Relaxed structures: TiW2NbS8

Biaxial strain was applied to TiW2NbS8 in the (0001) plane. Positive strain is tensile. The atoms and the rest of the lattice relaxed, so that the only stress is the imposed one.

TiW2NbS8 (P3m1), relaxed in PBE+D3(BJ) (VASP):
{"group": "P3m1", "cell": {"a": 3.221, "c": 23.869}, "sites": [["Nb", "1c", "2/3", "1/3", 0.6235], ["S", "1b", "1/3", "2/3", 0.0613], ["S", "1b", "1/3", "2/3", 0.1911], ["S", "1b", "1/3", "2/3", 0.557], ["S", "1b", "1/3", "2/3", 0.6904], ["S", "1c", "2/3", "1/3", 0.3114], ["S", "1c", "2/3", "1/3", 0.439], ["S", "1c", "2/3", "1/3", 0.81], ["S", "1c", "2/3", "1/3", 0.9398], ["Ti", "1b", "1/3", "2/3", 0.3755], ["W", "1b", "1/3", "2/3", 0.8749], ["W", "1c", "2/3", "1/3", 0.1262]]}

TiW2NbS8 (P3m1), -2% biaxial strain in the (0001) plane, relaxed in PBE+D3(BJ) (VASP):
{"group": "P3m1", "cell": {"a": 3.157, "c": 24.031}, "sites": [["Nb", "1c", "2/3", "1/3", 0.6239], ["S", "1b", "1/3", "2/3", 0.0606], ["S", "1b", "1/3", "2/3", 0.1914], ["S", "1b", "1/3", "2/3", 0.5568], ["S", "1b", "1/3", "2/3", 0.6913], ["S", "1c", "2/3", "1/3", 0.3109], ["S", "1c", "2/3", "1/3", 0.4392], ["S", "1c", "2/3", "1/3", 0.8095], ["S", "1c", "2/3", "1/3", 0.9404], ["Ti", "1b", "1/3", "2/3", 0.3752], ["W", "1b", "1/3", "2/3", 0.875], ["W", "1c", "2/3", "1/3", 0.126]]}

TiW2NbS8 (P3m1), -1% biaxial strain in the (0001) plane, relaxed in PBE+D3(BJ) (VASP):
{"group": "P3m1", "cell": {"a": 3.189, "c": 23.947}, "sites": [["Nb", "1c", "2/3", "1/3", 0.6237], ["S", "1b", "1/3", "2/3", 0.0609], ["S", "1b", "1/3", "2/3", 0.1912], ["S", "1b", "1/3", "2/3", 0.5569], ["S", "1b", "1/3", "2/3", 0.6908], ["S", "1c", "2/3", "1/3", 0.3112], ["S", "1c", "2/3", "1/3", 0.4391], ["S", "1c", "2/3", "1/3", 0.8097], ["S", "1c", "2/3", "1/3", 0.94], ["Ti", "1b", "1/3", "2/3", 0.3754], ["W", "1b", "1/3", "2/3", 0.8749], ["W", "1c", "2/3", "1/3", 0.126]]}

TiW2NbS8 (P3m1), +1% biaxial strain in the (0001) plane, relaxed in PBE+D3(BJ) (VASP):
{"group": "P3m1", "cell": {"a": 3.254, "c": 23.79}, "sites": [["Nb", "1c", "2/3", "1/3", 0.6233], ["S", "1b", "1/3", "2/3", 0.0616], ["S", "1b", "1/3", "2/3", 0.191], ["S", "1b", "1/3", "2/3", 0.5571], ["S", "1b", "1/3", "2/3", 0.69], ["S", "1c", "2/3", "1/3", 0.3116], ["S", "1c", "2/3", "1/3", 0.4389], ["S", "1c", "2/3", "1/3", 0.8102], ["S", "1c", "2/3", "1/3", 0.9395], ["Ti", "1b", "1/3", "2/3", 0.3756], ["W", "1b", "1/3", "2/3", 0.8749], ["W", "1c", "2/3", "1/3", 0.1263]]}

TiW2NbS8 (P3m1), +2% biaxial strain in the (0001) plane, relaxed in PBE+D3(BJ) (VASP):
{"group": "P3m1", "cell": {"a": 3.286, "c": 23.712}, "sites": [["Nb", "1c", "2/3", "1/3", 0.6231], ["S", "1b", "1/3", "2/3", 0.062], ["S", "1b", "1/3", "2/3", 0.1909], ["S", "1b", "1/3", "2/3", 0.5572], ["S", "1b", "1/3", "2/3", 0.6895], ["S", "1c", "2/3", "1/3", 0.3118], ["S", "1c", "2/3", "1/3", 0.4389], ["S", "1c", "2/3", "1/3", 0.8103], ["S", "1c", "2/3", "1/3", 0.9392], ["Ti", "1b", "1/3", "2/3", 0.3758], ["W", "1b", "1/3", "2/3", 0.8748], ["W", "1c", "2/3", "1/3", 0.1264]]}

TiW2NbS8 (P3m1), +2% biaxial strain in the (0001) plane, other dimensions held, relaxed in PBE+D3(BJ) (VASP):
{"group": "P3m1", "cell": {"a": 3.286, "c": 23.869}, "sites": [["Nb", "1c", "2/3", "1/3", 0.6231], ["S", "1b", "1/3", "2/3", 0.0624], ["S", "1b", "1/3", "2/3", 0.1905], ["S", "1b", "1/3", "2/3", 0.5577], ["S", "1b", "1/3", "2/3", 0.6892], ["S", "1c", "2/3", "1/3", 0.3122], ["S", "1c", "2/3", "1/3", 0.4385], ["S", "1c", "2/3", "1/3", 0.8107], ["S", "1c", "2/3", "1/3", 0.9388], ["Ti", "1b", "1/3", "2/3", 0.3758], ["W", "1b", "1/3", "2/3", 0.8747], ["W", "1c", "2/3", "1/3", 0.1264]]}
